Relaxed structures: Bi3Te2S

The amount of Cd in Bi3Te2S was varied, by putting it in place of one Bi atom (next to 6 Te) in cells of 48 and 12 atoms. In each cell the atoms and the lattice relaxed.

Bi3Te2S (P-3m1), relaxed in LDA (SIESTA):
{"group": "P-3m1", "cell": {"a": 4.324, "c": 22.685}, "sites": [["Bi", "2c", 0, 0, 0.0979], ["Bi", "2d", "1/3", "2/3", 0.4622], ["Bi", "2d", "1/3", "2/3", 0.723], ["S", "2d", "1/3", "2/3", 0.9575], ["Te", "2c", 0, 0, 0.3557], ["Te", "2d", "1/3", "2/3", 0.1884]]}

Cd substituting for Bi (next to 6 Te) in Bi3Te2S (P-3m1), 4.17% Cd, relaxed in r2SCAN+D3(BJ) (our DFT code):
{"group": "P3m1", "cell": {"a": 8.623, "c": 23.722}, "sites": [["Bi", "1a", 0, 0, 0.5343], ["Bi", "1b", "1/3", "2/3", 0.4602], ["Bi", "1b", "1/3", "2/3", 0.722], ["Bi", "1c", "2/3", "1/3", 0.1085], ["Bi", "1c", "2/3", "1/3", 0.8974], ["Bi", "3d", 0.0021, 0.5011, 0.2791], ["Bi", "3d", 0.0027, 0.5013, 0.5328], ["Bi", "3d", 0.1658, 0.3315, 0.1055], ["Bi", "3d", 0.1667, 0.3333, 0.897], ["Bi", "3d", 0.3318, 0.1659, 0.4625], ["Bi", "3d", 0.3336, 0.1668, 0.7217], ["Cd", "1a", 0, 0, 0.2766], ["S", "1a", 0, 0, 0.0524], ["S", "1b", "1/3", "2/3", 0.9484], ["S", "3d", 0.3331, 0.1666, 0.9483], ["S", "3d", 0.5015, 0.0031, 0.0544], ["Te", "1a", 0, 0, 0.8083], ["Te", "1b", "1/3", "2/3", 0.1924], ["Te", "1c", "2/3", "1/3", 0.3536], ["Te", "1c", "2/3", "1/3", 0.6465], ["Te", "3d", 0.1625, 0.3251, 0.3495], ["Te", "3d", 0.1669, 0.3338, 0.6468], ["Te", "3d", 0.3242, 0.1621, 0.194], ["Te", "3d", 0.5001, 0.0002, 0.8084]]}

Cd substituting for Bi (next to 6 Te) in Bi3Te2S (P-3m1), 4.17% Cd, relaxed in rVV10 (our DFT code):
{"group": "P3m1", "cell": {"a": 8.808, "c": 23.668}, "sites": [["Bi", "1a", 0, 0, 0.5356], ["Bi", "1b", "1/3", "2/3", 0.4593], ["Bi", "1b", "1/3", "2/3", 0.7221], ["Bi", "1c", "2/3", "1/3", 0.1059], ["Bi", "1c", "2/3", "1/3", 0.9005], ["Bi", "3d", 0.0016, 0.5008, 0.2788], ["Bi", "3d", 0.0032, 0.5016, 0.5338], ["Bi", "3d", 0.166, 0.3319, 0.1022], ["Bi", "3d", 0.1667, 0.3333, 0.9], ["Bi", "3d", 0.3317, 0.1658, 0.4621], ["Bi", "3d", 0.3338, 0.1669, 0.7215], ["Cd", "1a", 0, 0, 0.2775], ["S", "1a", 0, 0, 0.0484], ["S", "1b", "1/3", "2/3", 0.9523], ["S", "3d", 0.3331, 0.1666, 0.9522], ["S", "3d", 0.5015, 0.003, 0.0504], ["Te", "1a", 0, 0, 0.8095], ["Te", "1b", "1/3", "2/3", 0.1908], ["Te", "1c", "2/3", "1/3", 0.3548], ["Te", "1c", "2/3", "1/3", 0.6446], ["Te", "3d", 0.1627, 0.3254, 0.3509], ["Te", "3d", 0.1671, 0.3341, 0.6452], ["Te", "3d", 0.3238, 0.1619, 0.1927], ["Te", "3d", 0.5002, 0.0004, 0.8097]]}

Cd substituting for Bi (next to 6 Te) in Bi3Te2S (P-3m1), 4.17% Cd, relaxed in BEEF-vdW (VASP):
{"group": "P3m1", "cell": {"a": 8.788, "c": 24.843}, "sites": [["Bi", "1a", 0, 0, 0.5333], ["Bi", "1b", "1/3", "2/3", 0.4608], ["Bi", "1b", "1/3", "2/3", 0.7202], ["Bi", "1c", "2/3", "1/3", 0.115], ["Bi", "1c", "2/3", "1/3", 0.8912], ["Bi", "3d", 0.0022, 0.5011, 0.2809], ["Bi", "3d", 0.0031, 0.5015, 0.5318], ["Bi", "3d", 0.1659, 0.3318, 0.1113], ["Bi", "3d", 0.1667, 0.3333, 0.8907], ["Bi", "3d", 0.332, 0.166, 0.4634], ["Bi", "3d", 0.3336, 0.1668, 0.7197], ["Cd", "1a", 0, 0, 0.2804], ["S", "1a", 0, 0, 0.0605], ["S", "1b", "1/3", "2/3", 0.9398], ["S", "3d", 0.3331, 0.1666, 0.9398], ["S", "3d", 0.5009, 0.0018, 0.0627], ["Te", "1a", 0, 0, 0.8039], ["Te", "1b", "1/3", "2/3", 0.1969], ["Te", "1c", "2/3", "1/3", 0.3531], ["Te", "1c", "2/3", "1/3", 0.647], ["Te", "3d", 0.1638, 0.3276, 0.3496], ["Te", "3d", 0.1669, 0.3338, 0.6474], ["Te", "3d", 0.3253, 0.1627, 0.1979], ["Te", "3d", 0.5002, 0.0003, 0.8041]]}

Cd substituting for Bi (next to 6 Te) in Bi3Te2S (P-3m1), 4.17% Cd, relaxed in r2SCAN+rVV10 (our DFT code):
{"group": "P3m1", "cell": {"a": 8.628, "c": 23.712}, "sites": [["Bi", "1a", 0, 0, 0.5343], ["Bi", "1b", "1/3", "2/3", 0.46], ["Bi", "1b", "1/3", "2/3", 0.7221], ["Bi", "1c", "2/3", "1/3", 0.1084], ["Bi", "1c", "2/3", "1/3", 0.8976], ["Bi", "3d", 0.0021, 0.501, 0.279], ["Bi", "3d", 0.0027, 0.5014, 0.5328], ["Bi", "3d", 0.1658, 0.3316, 0.1053], ["Bi", "3d", 0.1667, 0.3333, 0.8973], ["Bi", "3d", 0.3318, 0.1659, 0.4624], ["Bi", "3d", 0.3336, 0.1668, 0.7217], ["Cd", "1a", 0, 0, 0.2766], ["S", "1a", 0, 0, 0.052], ["S", "1b", "1/3", "2/3", 0.9488], ["S", "3d", 0.3331, 0.1665, 0.9487], ["S", "3d", 0.5016, 0.0032, 0.054], ["Te", "1a", 0, 0, 0.8084], ["Te", "1b", "1/3", "2/3", 0.1923], ["Te", "1c", "2/3", "1/3", 0.3537], ["Te", "1c", "2/3", "1/3", 0.6464], ["Te", "3d", 0.1625, 0.325, 0.3495], ["Te", "3d", 0.1669, 0.3338, 0.6467], ["Te", "3d", 0.3241, 0.162, 0.1939], ["Te", "3d", 0.5001, 0.0003, 0.8085]]}

Cd substituting for Bi (next to 6 Te) in Bi3Te2S (P-3m1), 4.17% Cd, relaxed in LDA (SIESTA):
{"group": "P3m1", "cell": {"a": 8.614, "c": 22.664}, "sites": [["Bi", "1a", 0, 0, 0.537], ["Bi", "1b", "1/3", "2/3", 0.4566], ["Bi", "1b", "1/3", "2/3", 0.7228], ["Bi", "1c", "2/3", "1/3", 0.1047], ["Bi", "1c", "2/3", "1/3", 0.9032], ["Bi", "3d", 0.0011, 0.5005, 0.2782], ["Bi", "3d", 0.0047, 0.5024, 0.5346], ["Bi", "3d", 0.1661, 0.3322, 0.0998], ["Bi", "3d", 0.1666, 0.3333, 0.9024], ["Bi", "3d", 0.3314, 0.1657, 0.4608], ["Bi", "3d", 0.3342, 0.1671, 0.7219], ["Cd", "1a", 0, 0, 0.2762], ["S", "1a", 0, 0, 0.0431], ["S", "1b", "1/3", "2/3", 0.9584], ["S", "3d", 0.3327, 0.1664, 0.9582], ["S", "3d", 0.5025, 0.0051, 0.0451], ["Te", "1a", 0, 0, 0.8111], ["Te", "1b", "1/3", "2/3", 0.1891], ["Te", "1c", "2/3", "1/3", 0.3568], ["Te", "1c", "2/3", "1/3", 0.6421], ["Te", "3d", 0.1607, 0.3213, 0.3521], ["Te", "3d", 0.1673, 0.3345, 0.6431], ["Te", "3d", 0.3209, 0.1605, 0.1919], ["Te", "3d", 0.5004, 0.0008, 0.8115]]}

Cd substituting for Bi (next to 6 Te) in Bi3Te2S (P-3m1), 16.7% Cd, relaxed in r2SCAN+D3(BJ) (our DFT code):
12
Lattice="2.1271 -3.6843 0 2.1271 3.6843 0 0 0 23.5783" pbc="T T T"
S 2.127 -1.228 1.425
Bi 0 0 2.706
Te 2.127 1.228 4.813
Cd 2.127 -1.228 6.576
Te 0 0 8.235
Bi 2.127 1.228 10.525
Bi 2.127 -1.228 12.343
Te 0 0 15.166
Bi 2.127 1.228 16.978
Te 2.127 -1.228 19.062
Bi 0 0 21.194
S 2.127 1.228 22.448

Cd substituting for Bi (next to 6 Te) in Bi3Te2S (P-3m1), 16.7% Cd, relaxed in rVV10 (our DFT code):
12
Lattice="2.1685 -3.7559 0 2.1685 3.7559 0 0 0 23.6685" pbc="T T T"
S 2.168 -1.252 1.32
Bi 0 0 2.622
Te 2.168 1.252 4.774
Cd 2.168 -1.252 6.567
Te 0 0 8.263
Bi 2.168 1.252 10.593
Bi 2.168 -1.252 12.491
Te 0 0 15.197
Bi 2.168 1.252 17.051
Te 2.168 -1.252 19.168
Bi 0 0 21.346
S 2.168 1.252 22.621

Cd substituting for Bi (next to 6 Te) in Bi3Te2S (P-3m1), 16.7% Cd, relaxed in BEEF-vdW (VASP):
12
Lattice="2.1667 -3.7528 0 2.1667 3.7528 0 0 0 24.6897" pbc="T T T"
S 2.167 -1.251 1.695
Bi 0 0 2.972
Te 2.167 1.251 5.138
Cd 2.167 -1.251 6.943
Te 0 0 8.668
Bi 2.167 1.251 11.021
Bi 2.167 -1.251 12.917
Te 0 0 15.894
Bi 2.167 1.251 17.725
Te 2.167 -1.251 19.852
Bi 0 0 22.027
S 2.167 1.251 23.286

Cd substituting for Bi (next to 6 Te) in Bi3Te2S (P-3m1), 16.7% Cd, relaxed in r2SCAN+rVV10 (our DFT code):
12
Lattice="2.1279 -3.6856 0 2.1279 3.6856 0 0 0 23.5884" pbc="T T T"
S 2.128 -1.229 1.418
Bi 0 0 2.704
Te 2.128 1.229 4.811
Cd 2.128 -1.229 6.576
Te 0 0 8.236
Bi 2.128 1.229 10.527
Bi 2.128 -1.229 12.35
Te 0 0 15.173
Bi 2.128 1.229 16.988
Te 2.128 -1.229 19.074
Bi 0 0 21.207
S 2.128 1.229 22.465

Cd substituting for Bi (next to 6 Te) in Bi3Te2S (P-3m1), 16.7% Cd, relaxed in LDA (SIESTA):
12
Lattice="2.1144 -3.6622 0 2.1144 3.6622 0 0 0 22.7584" pbc="T T T"
S 2.114 -1.221 1.158
Bi 0 0 2.493
Te 2.114 1.221 4.583
Cd 2.114 -1.221 6.292
Te 0 0 7.91
Bi 2.114 1.221 10.142
Bi 2.114 -1.221 12.034
Te 0 0 14.562
Bi 2.114 1.221 16.409
Te 2.114 -1.221 18.475
Bi 0 0 20.589
S 2.114 1.221 21.904
